Relaxed structures: Ti5NbCN5

One point defect at a time was put into Ti5NbCN5: C vacancy; Ti vacancy (site 5 of 5); C interstitial. The perfect cell has 48 atoms. Its lattice was held, and the atoms relaxed.

Ti5NbCN5 (P3m1), relaxed in PBEsol:
{"group": "P3m1", "cell": {"a": 2.997, "c": 14.805}, "sites": [["C", "1a", 0, 0, 0.7512], ["N", "1a", 0, 0, 0.2428], ["N", "1b", "1/3", "2/3", 0.4237], ["N", "1b", "1/3", "2/3", 0.918], ["N", "1c", "2/3", "1/3", 0.0807], ["N", "1c", "2/3", "1/3", 0.5839], ["Nb", "1c", "2/3", "1/3", 0.3338], ["Ti", "1a", 0, 0, 0.5024], ["Ti", "1a", 0, 0, 0.9995], ["Ti", "1b", "1/3", "2/3", 0.1618], ["Ti", "1b", "1/3", "2/3", 0.6691], ["Ti", "1c", "2/3", "1/3", 0.8331]]}

A neutral C vacancy in Ti5NbCN5 (P3m1), 48-atom cell, relaxed in r2SCAN:
{"group": "P3m1", "cell": {"a": 6.032, "c": 14.921}, "sites": [["C", "3d", 0.3334, 0.1667, 0.2484], ["N", "1a", 0, 0, 0.4138], ["N", "1a", 0, 0, 0.9188], ["N", "1b", "1/3", "2/3", 0.7651], ["N", "1c", "2/3", "1/3", 0.0837], ["N", "1c", "2/3", "1/3", 0.5806], ["N", "3d", 0.0007, 0.5003, 0.4153], ["N", "3d", 0.1656, 0.3311, 0.5745], ["N", "3d", 0.1678, 0.3356, 0.0825], ["N", "3d", 0.3374, 0.1687, 0.7564], ["N", "3d", 0.5005, 0.0011, 0.9196], ["Nb", "1a", 0, 0, 0.6674], ["Nb", "3d", 0.023, 0.5115, 0.6678], ["Ti", "1a", 0, 0, 0.1693], ["Ti", "1b", "1/3", "2/3", 0.0003], ["Ti", "1b", "1/3", "2/3", 0.4959], ["Ti", "1c", "2/3", "1/3", 0.3285], ["Ti", "1c", "2/3", "1/3", 0.8384], ["Ti", "3d", 0.1612, 0.3223, 0.334], ["Ti", "3d", 0.1662, 0.3324, 0.8375], ["Ti", "3d", 0.3307, 0.1653, 0.0022], ["Ti", "3d", 0.3342, 0.1671, 0.4955], ["Ti", "3d", 0.5056, 0.0112, 0.1629]]}

A neutral C vacancy in Ti5NbCN5 (P3m1), 48-atom cell, relaxed in PBEsol:
{"group": "P3m1", "cell": {"a": 5.994, "c": 14.805}, "sites": [["C", "3d", 0, 0.5, 0.2485], ["N", "1a", 0, 0, 0.7624], ["N", "1b", "1/3", "2/3", 0.0838], ["N", "1b", "1/3", "2/3", 0.5803], ["N", "1c", "2/3", "1/3", 0.4136], ["N", "1c", "2/3", "1/3", 0.9189], ["N", "3d", 0.0029, 0.5014, 0.7565], ["N", "3d", 0.1662, 0.3324, 0.4151], ["N", "3d", 0.1669, 0.3338, 0.9194], ["N", "3d", 0.3313, 0.1657, 0.0827], ["N", "3d", 0.3349, 0.1675, 0.5755], ["Nb", "1c", "2/3", "1/3", 0.667], ["Nb", "3d", 0.1587, 0.3175, 0.6678], ["Ti", "1a", 0, 0, 0.0009], ["Ti", "1a", 0, 0, 0.4961], ["Ti", "1b", "1/3", "2/3", 0.3292], ["Ti", "1b", "1/3", "2/3", 0.8383], ["Ti", "1c", "2/3", "1/3", 0.1685], ["Ti", "3d", 0.0006, 0.5003, 0.4957], ["Ti", "3d", 0.1723, 0.3445, 0.1627], ["Ti", "3d", 0.3331, 0.1666, 0.8373], ["Ti", "3d", 0.3442, 0.1721, 0.3343], ["Ti", "3d", 0.501, 0.002, 0.002]]}

A neutral Ti vacancy (site 5 of 5) in Ti5NbCN5 (P3m1), 48-atom cell, relaxed in r2SCAN:
{"group": "P3m1", "cell": {"a": 6.032, "c": 14.921}, "sites": [["C", "1c", "2/3", "1/3", 0.2487], ["C", "3d", 0.1666, 0.3331, 0.2486], ["N", "1a", 0, 0, 0.0799], ["N", "1a", 0, 0, 0.5725], ["N", "1b", "1/3", "2/3", 0.4181], ["N", "1b", "1/3", "2/3", 0.9184], ["N", "1c", "2/3", "1/3", 0.7541], ["N", "3d", 0.0019, 0.501, 0.0808], ["N", "3d", 0.1727, 0.3453, 0.7561], ["N", "3d", 0.3344, 0.1672, 0.4166], ["N", "3d", 0.3475, 0.1738, 0.9213], ["N", "3d", 0.5038, 0.0076, 0.5792], ["Nb", "1b", "1/3", "2/3", 0.6602], ["Nb", "3d", 0.309, 0.1545, 0.6707], ["Ti", "1a", 0, 0, 0.3308], ["Ti", "1b", "1/3", "2/3", 0.1653], ["Ti", "1c", "2/3", "1/3", 0.0046], ["Ti", "1c", "2/3", "1/3", 0.5008], ["Ti", "3d", 0.0022, 0.5011, 0.8374], ["Ti", "3d", 0.1629, 0.3257, 0.9958], ["Ti", "3d", 0.1667, 0.3334, 0.4985], ["Ti", "3d", 0.3323, 0.1661, 0.1672], ["Ti", "3d", 0.5001, 0.0001, 0.3304]]}

A neutral Ti vacancy (site 5 of 5) in Ti5NbCN5 (P3m1), 48-atom cell, relaxed in PBEsol:
{"group": "P3m1", "cell": {"a": 5.994, "c": 14.805}, "sites": [["C", "1a", 0, 0, 0.2487], ["C", "3d", 0.0002, 0.5001, 0.2487], ["N", "1a", 0, 0, 0.7544], ["N", "1b", "1/3", "2/3", 0.0802], ["N", "1b", "1/3", "2/3", 0.5748], ["N", "1c", "2/3", "1/3", 0.4176], ["N", "1c", "2/3", "1/3", 0.9184], ["N", "3d", 0.1605, 0.321, 0.9207], ["N", "3d", 0.1663, 0.3325, 0.4165], ["N", "3d", 0.3269, 0.1635, 0.5791], ["N", "3d", 0.3353, 0.1677, 0.081], ["N", "3d", 0.5044, 0.0089, 0.7559], ["Nb", "1c", "2/3", "1/3", 0.6616], ["Nb", "3d", 0.1755, 0.3509, 0.6703], ["Ti", "1a", 0, 0, 0.0044], ["Ti", "1a", 0, 0, 0.5001], ["Ti", "1b", "1/3", "2/3", 0.331], ["Ti", "1c", "2/3", "1/3", 0.1649], ["Ti", "3d", 0.007, 0.5035, 0.9961], ["Ti", "3d", 0.1671, 0.3341, 0.1666], ["Ti", "3d", 0.3336, 0.1668, 0.331], ["Ti", "3d", 0.3349, 0.1674, 0.8373], ["Ti", "3d", 0.5001, 0.0002, 0.4988]]}

A neutral C interstitial in Ti5NbCN5 (P3m1), 48-atom cell, relaxed in r2SCAN:
{"group": "P3m1", "cell": {"a": 6.032, "c": 14.921}, "sites": [["C", "1a", 0, 0, 0.248], ["C", "1b", "1/3", "2/3", 0.7111], ["C", "3d", 0.5, 0.0001, 0.2478], ["N", "1a", 0, 0, 0.7573], ["N", "1b", "1/3", "2/3", 0.0831], ["N", "1b", "1/3", "2/3", 0.5598], ["N", "1c", "2/3", "1/3", 0.4134], ["N", "1c", "2/3", "1/3", 0.9252], ["N", "3d", 0.1662, 0.3324, 0.4132], ["N", "3d", 0.1673, 0.3347, 0.9225], ["N", "3d", 0.3311, 0.1655, 0.5729], ["N", "3d", 0.3326, 0.1663, 0.0834], ["N", "3d", 0.52, 0.0399, 0.7655], ["Nb", "1c", "2/3", "1/3", 0.6656], ["Nb", "3d", 0.1599, 0.3198, 0.6641], ["Ti", "1a", 0, 0, 0.0041], ["Ti", "1a", 0, 0, 0.4918], ["Ti", "1b", "1/3", "2/3", 0.3291], ["Ti", "1b", "1/3", "2/3", 0.8403], ["Ti", "1c", "2/3", "1/3", 0.1673], ["Ti", "3d", 0.0003, 0.5001, 0.0034], ["Ti", "3d", 0.1667, 0.3333, 0.1675], ["Ti", "3d", 0.3333, "1/6", 0.3284], ["Ti", "3d", 0.3403, 0.1701, 0.8438], ["Ti", "3d", 0.5003, 0.0006, 0.493]]}

A neutral C interstitial in Ti5NbCN5 (P3m1), 48-atom cell, relaxed in PBEsol:
{"group": "P3m1", "cell": {"a": 5.994, "c": 14.805}, "sites": [["C", "1a", 0, 0, 0.7145], ["C", "1c", "2/3", "1/3", 0.248], ["C", "3d", 0.1667, 0.3333, 0.2479], ["N", "1a", 0, 0, 0.0832], ["N", "1a", 0, 0, 0.5624], ["N", "1b", "1/3", "2/3", 0.4131], ["N", "1b", "1/3", "2/3", 0.9244], ["N", "1c", "2/3", "1/3", 0.7575], ["N", "3d", 0.1853, 0.3706, 0.7634], ["N", "3d", 0.3331, 0.1666, 0.9227], ["N", "3d", 0.3339, 0.167, 0.4131], ["N", "3d", 0.5003, 0.0007, 0.0837], ["N", "3d", 0.5006, 0.0012, 0.5732], ["Nb", "1b", "1/3", "2/3", 0.6649], ["Nb", "3d", 0.3471, 0.1735, 0.6637], ["Ti", "1a", 0, 0, 0.3295], ["Ti", "1a", 0, 0, 0.8441], ["Ti", "1b", "1/3", "2/3", 0.167], ["Ti", "1c", "2/3", "1/3", 0.0036], ["Ti", "1c", "2/3", "1/3", 0.492], ["Ti", "3d", 0, 0.5, 0.329], ["Ti", "3d", 0.0058, 0.5029, 0.8429], ["Ti", "3d", 0.167, 0.3341, 0.4928], ["Ti", "3d", 0.1672, 0.3344, 0.0033], ["Ti", "3d", 0.3333, 0.1667, 0.1672]]}
